Relaxed structures: InTaO4

The amount of P in InTaO4 was varied, by putting it in place of one O atom (next to 1 In and 2 Ta) in cells of 48, 24 and 12 atoms. In each cell the atoms and the lattice relaxed.

P substituting for O (next to 1 In and 2 Ta) in InTaO4 (P2/c), 3.12% P, spin-polarized, relaxed in r2SCAN:
48
Lattice="4.6768 -5.8051 5.1906 -4.7693 -5.9018 -5.2152 4.969 -5.825 -5.2457" pbc="T T T"
P 1.109 -9.28 -7.578
O 1.259 -12.5 -7.307
Ta 2.548 -13.634 -6.53
Ta -2.29 -7.831 -6.499
Ta 2.628 -7.615 -6.509
In -0.097 -10.917 -6.398
O 3.78 -12.397 -5.776
O -1.026 -6.613 -5.772
O 3.924 -6.471 -5.74
O 3.518 -15.247 -5.566
O 3.515 -9.36 -5.632
O -1.379 -9.424 -5.503
O 1.574 -8.044 -4.856
O 1.215 -11.01 -4.629
In 4.909 -12.707 -3.969
Ta 2.461 -9.764 -3.98
In 0.045 -6.896 -3.927
In 4.959 -6.839 -3.916
O 3.721 -10.954 -3.2
O 3.62 -5.241 -3.183
O -1.119 -5.169 -3.122
O 3.445 -14.013 -2.979
O 3.522 -8.166 -2.967
O -1.364 -8.193 -2.932
O 1.394 -9.353 -2.333
O 6.273 -9.325 -2.299
O 1.437 -3.523 -2.289
O 6.09 -12.228 -2.164
O 1.155 -12.427 -2.091
O 1.168 -6.522 -2.126
In -0.01 -10.642 -1.35
In 4.845 -10.628 -1.396
Ta 2.395 -7.757 -1.401
In -0.003 -4.8 -1.314
O 3.465 -9.34 -0.453
O 3.615 -6.624 -0.444
O 1.336 -8.17 0.208
O 6.208 -8.105 0.305
O 1.362 -2.296 0.34
O 1.183 -11.043 0.399
O 5.889 -10.907 0.465
O 1.107 -5.115 0.508
Ta 2.417 -9.828 1.108
Ta 7.161 -9.753 1.259
Ta 2.334 -3.917 1.328
In 4.795 -6.903 1.362
O 3.612 -5.112 2.081
O 3.33 -8.161 2.28

P substituting for O (next to 1 In and 2 Ta) in InTaO4 (P2/c), 3.12% P, spin-polarized, relaxed in PBEsol:
48
Lattice="4.6693 -5.8063 5.1837 -4.7587 -5.9032 -5.2112 4.9579 -5.8288 -5.2389" pbc="T T T"
P 1.037 -9.224 -7.615
O 1.27 -12.498 -7.299
Ta 2.549 -13.646 -6.519
Ta -2.287 -7.847 -6.482
Ta 2.613 -7.629 -6.497
In -0.062 -10.91 -6.393
O 3.781 -12.407 -5.766
O -1.025 -6.617 -5.77
O 3.914 -6.485 -5.739
O 3.51 -15.259 -5.562
O 3.488 -9.37 -5.643
O -1.372 -9.425 -5.494
O 1.561 -8.06 -4.855
O 1.216 -11.021 -4.618
In 4.917 -12.707 -3.961
Ta 2.458 -9.766 -3.974
In 0.038 -6.894 -3.925
In 4.953 -6.837 -3.908
O 3.718 -10.963 -3.199
O 3.609 -5.256 -3.182
O -1.13 -5.168 -3.112
O 3.467 -14.051 -2.965
O 3.521 -8.18 -2.975
O -1.357 -8.202 -2.931
O 1.396 -9.351 -2.331
O 6.259 -9.319 -2.29
O 1.435 -3.521 -2.282
O 6.092 -12.208 -2.154
O 1.16 -12.438 -2.093
O 1.168 -6.52 -2.132
In -0.001 -10.649 -1.351
In 4.831 -10.629 -1.392
Ta 2.4 -7.753 -1.408
In -0.005 -4.807 -1.315
O 3.455 -9.334 -0.45
O 3.62 -6.619 -0.452
O 1.341 -8.167 0.193
O 6.205 -8.111 0.315
O 1.358 -2.3 0.345
O 1.182 -11.049 0.4
O 5.869 -10.914 0.47
O 1.107 -5.111 0.505
Ta 2.404 -9.815 1.113
Ta 7.149 -9.762 1.258
Ta 2.334 -3.916 1.333
In 4.782 -6.909 1.361
O 3.61 -5.118 2.08
O 3.307 -8.174 2.271

P substituting for O (next to 1 In and 2 Ta) in InTaO4 (P2/c), 6.25% P, spin-polarized, relaxed in r2SCAN:
24
Lattice="-4.7116 -0.1513 -5.2511 5.0427 0.0716 -5.3145 4.7381 -5.8236 -0.08" pbc="T T T"
Ta 2.562 -4.007 -9.299
In 0.209 -1.133 -9.282
O 3.785 -5.278 -8.598
O 3.735 -2.362 -8.304
O 1.59 -3.6 -7.649
O 1.364 -0.85 -7.478
Ta 2.674 -1.942 -6.669
In 4.866 -5.104 -6.615
O 3.891 -0.707 -5.91
O -1.36 -3.684 -5.66
O 3.575 -3.564 -5.717
O -0.931 -0.818 -5.621
O 1.578 -2.292 -5.04
O 1.246 -5.227 -4.895
O 6.447 -2.147 -4.948
O 6.055 -5.097 -4.753
Ta 2.495 -4.045 -4.188
In 0.231 -1.086 -3.834
O 3.68 -5.145 -3.205
O 3.512 -2.284 -2.929
P 0.968 -3.418 -2.386
O 1.331 -0.536 -2.051
In 4.797 -4.708 -1.43
Ta 2.531 -1.807 -1.287

P substituting for O (next to 1 In and 2 Ta) in InTaO4 (P2/c), 12.5% P, relaxed in r2SCAN:
12
Lattice="-5.0552 -0.2465 0.2627 0.4127 -0.0865 -5.5329 -0.2908 -5.8872 -0.1054" pbc="T T T"
O -2.986 -2.353 -5.079
O -3.707 -5.419 -4.918
Ta -2.391 -4.236 -4.246
In -4.46 -1.205 -3.876
O -1.245 -5.521 -3.434
O -1.802 -2.96 -2.749
P -4.278 -3.364 -2.586
O -3.405 -0.593 -1.926
In -0.287 -4.981 -1.484
Ta -2.39 -1.958 -1.132
O -0.924 -0.894 -0.53
O -1.725 -3.837 -0.295

P substituting for O (next to 1 In and 2 Ta) in InTaO4 (P2/c), 12.5% P, relaxed in PBEsol:
12
Lattice="-5.0285 -0.2332 0.2581 0.4057 -0.09 -5.5358 -0.274 -5.8872 -0.1084" pbc="T T T"
O -2.98 -2.359 -5.087
O -3.678 -5.416 -4.92
Ta -2.365 -4.228 -4.254
In -4.446 -1.198 -3.876
O -1.225 -5.513 -3.437
O -1.79 -2.955 -2.758
P -4.247 -3.355 -2.599
O -3.388 -0.589 -1.93
In -0.265 -4.981 -1.485
Ta -2.374 -1.958 -1.135
O -0.916 -0.888 -0.529
O -1.707 -3.824 -0.308
